Relaxed structures: Hf2S2SeTe

In Hf2S2SeTe, a fraction x of the Hf atoms was replaced by Sn. Every composition used one cell of 12 atoms with 4 of these sites, and the atoms and the lattice relaxed.

Hf2S2SeTe (Pm), relaxed in r2SCAN+D3(BJ) (VASP):
{"group": "Pm", "cell": {"a": 6.273, "b": 3.735, "c": 6.465, "beta": 90.29}, "sites": [["Hf", "1a", 0.9774, 0, 0.4958], ["Hf", "1b", 0.9802, 0.5, 0.0039], ["S", "1a", 0.7687, 0, 0.8312], ["S", "1b", 0.763, 0.5, 0.3332], ["Se", "1a", 0.2333, 0, 0.1675], ["Te", "1b", 0.2775, 0.5, 0.6684]]}

Hf2S2SeTe (Pm), relaxed in rev-vdW-DF2 (VASP):
{"group": "Pm", "cell": {"a": 6.243, "b": 3.712, "c": 6.444, "beta": 90.23}, "sites": [["Hf", "1a", 0.9765, 0, 0.4955], ["Hf", "1b", 0.9797, 0.5, 0.0042], ["S", "1a", 0.7635, 0, 0.8312], ["S", "1b", 0.7571, 0.5, 0.3331], ["Se", "1a", 0.2399, 0, 0.1675], ["Te", "1b", 0.2833, 0.5, 0.6686]]}

Hf3SnS4Se2Te2 (Cm), relaxed in rev-vdW-DF2 (VASP):
{"group": "Cm", "cell": {"a": 12.577, "b": 7.488, "c": 9.043, "beta": 133.46}, "sites": [["Hf", "2a", 0.2297, 0.5, 0.9984], ["Hf", "4b", 0.4812, 0.2535, 0.5047], ["S", "2a", 0.4572, 0, 0.6672], ["S", "2a", 0.4688, 0.5, 0.676], ["S", "4b", 0.2196, 0.2472, 0.1693], ["Se", "4b", 0.2765, 0.2718, 0.8128], ["Sn", "2a", 0.2674, 0, 0.9973], ["Te", "2a", 0.0486, 0, 0.3267], ["Te", "2a", 0.0735, 0.5, 0.3607]]}

HfSnS2SeTe (P1), relaxed in rev-vdW-DF2 (VASP):
12
Lattice="-6.2861 3.7752 0.0698 6.323 3.8352 0.0914 -0.0301 -3.9449 -6.6621" pbc="T T T"
Sn -0.179 -1.983 -6.594
Hf 0.332 1.79 -6.481
Se 4.748 -0.289 -5.541
Se -1.481 0.022 -5.377
S -4.809 1.746 -4.417
S 1.591 1.828 -4.322
Hf 0.383 -0.103 -3.351
Sn -0.042 3.804 -3.203
Te -1.798 1.604 -2.317
Te 4.571 2.068 -2.019
S -4.759 3.757 -1.061
S 1.452 3.805 -0.983

HfSn3S4Se2Te2 (Cm), relaxed in rev-vdW-DF2 (VASP):
{"group": "Cm", "cell": {"a": 12.612, "b": 7.523, "c": 9.155, "beta": 132.94}, "sites": [["Hf", "2a", 0.2207, 0, 0.513], ["S", "2a", 0.4588, 0, 0.156], ["S", "2a", 0.4683, 0.5, 0.1735], ["S", "4b", 0.2122, 0.2551, 0.6739], ["Se", "2a", 0.0191, 0.5, 0.8029], ["Se", "2a", 0.0351, 0, 0.8219], ["Sn", "2a", 0.243, 0.5, 0.4982], ["Sn", "4b", 0.0026, 0.2517, 0.0005], ["Te", "4b", 0.3127, 0.2246, 0.3428]]}

Sn2S2SeTe (Pm), relaxed in r2SCAN+D3(BJ) (VASP):
{"group": "Pm", "cell": {"a": 6.23, "b": 3.826, "c": 6.602, "beta": 90.12}, "sites": [["S", "1a", 0.7581, 0, 0.8349], ["S", "1b", 0.7545, 0.5, 0.3299], ["Se", "1a", 0.2379, 0, 0.1705], ["Sn", "1a", 0.9828, 0, 0.4976], ["Sn", "1b", 0.9898, 0.5, 0.0027], ["Te", "1b", 0.2769, 0.5, 0.6644]]}

Sn2S2SeTe (Pm), relaxed in rev-vdW-DF2 (VASP):
{"group": "Pm", "cell": {"a": 6.146, "b": 3.816, "c": 6.68, "beta": 90.02}, "sites": [["S", "1a", 0.7502, 0, 0.1627], ["S", "1b", 0.7435, 0.5, 0.6722], ["Se", "1a", 0.248, 0, 0.8267], ["Sn", "1a", 0.9769, 0, 0.5044], ["Sn", "1b", 0.9929, 0.5, 0.9978], ["Te", "1b", 0.2885, 0.5, 0.3362]]}
